Relaxed structures: Ga4Se3S

The amount of Si in Ga4Se3S was varied, by putting it in place of one Ga atom (site 3 of 4) in cells of 32 and 8 atoms. In each cell the atoms and the lattice relaxed.

Ga4Se3S (P3m1), relaxed in rev-vdW-DF2 (VASP):
{"group": "P3m1", "cell": {"a": 3.743, "c": 15.954}, "sites": [["Ga", "1b", "1/3", "2/3", 0.1756], ["Ga", "1b", "1/3", "2/3", 0.329], ["Ga", "1c", "2/3", "1/3", 0.6682], ["Ga", "1c", "2/3", "1/3", 0.822], ["S", "1b", "1/3", "2/3", 0.6037], ["Se", "1b", "1/3", "2/3", 0.8972], ["Se", "1c", "2/3", "1/3", 0.1001], ["Se", "1c", "2/3", "1/3", 0.4042]]}

Ga4Se3S (P3m1), relaxed in LDA (GPAW):
{"group": "P3m1", "cell": {"a": 3.68, "c": 15.595}, "sites": [["Ga", "1b", "1/3", "2/3", 0.1751], ["Ga", "1b", "1/3", "2/3", 0.3297], ["Ga", "1c", "2/3", "1/3", 0.6677], ["Ga", "1c", "2/3", "1/3", 0.8226], ["S", "1b", "1/3", "2/3", 0.6016], ["Se", "1b", "1/3", "2/3", 0.8989], ["Se", "1c", "2/3", "1/3", 0.0985], ["Se", "1c", "2/3", "1/3", 0.4059]]}

Si substituting for Ga (site 3 of 4) in Ga4Se3S (P3m1), 6.25% Si, relaxed in r2SCAN+D3(BJ) (VASP):
{"group": "P3m1", "cell": {"a": 7.426, "c": 15.813}, "sites": [["Ga", "1a", 0, 0, 0.6723], ["Ga", "1b", "1/3", "2/3", 0.1753], ["Ga", "1b", "1/3", "2/3", 0.329], ["Ga", "3d", 0.006, 0.503, 0.6673], ["Ga", "3d", 0.0109, 0.5055, 0.8199], ["Ga", "3d", 0.3333, 0.1667, 0.1756], ["Ga", "3d", 0.3336, 0.1668, 0.329], ["S", "1b", "1/3", "2/3", 0.6008], ["S", "3d", 0.3316, 0.1658, 0.6085], ["Se", "1a", 0, 0, 0.1011], ["Se", "1a", 0, 0, 0.403], ["Se", "1b", "1/3", "2/3", 0.9003], ["Se", "3d", 0.328, 0.164, 0.8929], ["Se", "3d", 0.5002, 0.0003, 0.4033], ["Se", "3d", 0.5004, 0.0008, 0.1008], ["Si", "1a", 0, 0, 0.8263]]}

Si substituting for Ga (site 3 of 4) in Ga4Se3S (P3m1), 6.25% Si, relaxed in rev-vdW-DF2 (VASP):
{"group": "P3m1", "cell": {"a": 7.499, "c": 15.819}, "sites": [["Ga", "1a", 0, 0, 0.6709], ["Ga", "1b", "1/3", "2/3", 0.1747], ["Ga", "1b", "1/3", "2/3", 0.3299], ["Ga", "3d", 0.0064, 0.5032, 0.6659], ["Ga", "3d", 0.013, 0.5065, 0.8206], ["Ga", "3d", 0.3329, 0.1665, 0.3299], ["Ga", "3d", 0.333, 0.1665, 0.1748], ["S", "1b", "1/3", "2/3", 0.5982], ["S", "3d", 0.3301, 0.165, 0.6062], ["Se", "1a", 0, 0, 0.0986], ["Se", "1a", 0, 0, 0.4058], ["Se", "1b", "1/3", "2/3", 0.9043], ["Se", "3d", 0.3269, 0.1634, 0.8954], ["Se", "3d", 0.5002, 0.0003, 0.4055], ["Se", "3d", 0.5002, 0.0004, 0.0985], ["Si", "1a", 0, 0, 0.8272]]}

Si substituting for Ga (site 3 of 4) in Ga4Se3S (P3m1), 6.25% Si, relaxed in LDA (GPAW):
{"group": "P3m1", "cell": {"a": 7.371, "c": 15.447}, "sites": [["Ga", "1a", 0, 0, 0.6706], ["Ga", "1b", "1/3", "2/3", 0.1739], ["Ga", "1b", "1/3", "2/3", 0.3305], ["Ga", "3d", 0.0071, 0.5035, 0.6655], ["Ga", "3d", 0.0131, 0.5066, 0.8215], ["Ga", "3d", 0.333, 0.1665, 0.1741], ["Ga", "3d", 0.3331, 0.1666, 0.3304], ["S", "1b", "1/3", "2/3", 0.5955], ["S", "3d", 0.3303, 0.1651, 0.6041], ["Se", "1a", 0, 0, 0.0965], ["Se", "1a", 0, 0, 0.4074], ["Se", "1b", "1/3", "2/3", 0.9066], ["Se", "3d", 0.328, 0.164, 0.8974], ["Se", "3d", 0.5001, 0.0003, 0.4073], ["Se", "3d", 0.5002, 0.0005, 0.0965], ["Si", "1a", 0, 0, 0.8287]]}

Si substituting for Ga (site 3 of 4) in Ga4Se3S (P3m1), 25% Si, spin-polarized, relaxed in r2SCAN+D3(BJ) (VASP) (doubtful):
8
Lattice="3.7525 0 0 -1.8763 3.2498 0 0 0 15.5407" pbc="T T T"
Se 1.876 1.083 1.516
Ga 0 2.167 2.679
Ga 0 2.167 5.108
Se 1.876 1.083 6.265
S 0 2.167 9.491
Ga 1.876 1.083 10.451
Si 1.876 1.083 12.842
Se 0 2.167 13.81

Si substituting for Ga (site 3 of 4) in Ga4Se3S (P3m1), 25% Si, spin-polarized, relaxed in rev-vdW-DF2 (VASP):
8
Lattice="3.7886 0 0 -1.8943 3.2811 0 0 0 15.5635" pbc="T T T"
Se 1.894 1.094 1.488
Ga 0 2.187 2.677
Ga 0 2.187 5.13
Se 1.894 1.094 6.31
S 0 2.187 9.465
Ga 1.894 1.094 10.438
Si 1.894 1.094 12.867
Se 0 2.187 13.878

Si substituting for Ga (site 3 of 4) in Ga4Se3S (P3m1), 25% Si, spin-polarized, relaxed in LDA (GPAW):
8
Lattice="3.7129 0 0 -1.8565 3.2155 0 0 0 15.2152" pbc="T T T"
Se 1.856 1.072 1.428
Ga 0 2.144 2.613
Ga 0 2.144 5.027
Se 1.856 1.072 6.202
S 0 2.144 9.208
Ga 1.856 1.072 10.19
Si 1.856 1.072 12.586
Se 0 2.144 13.608
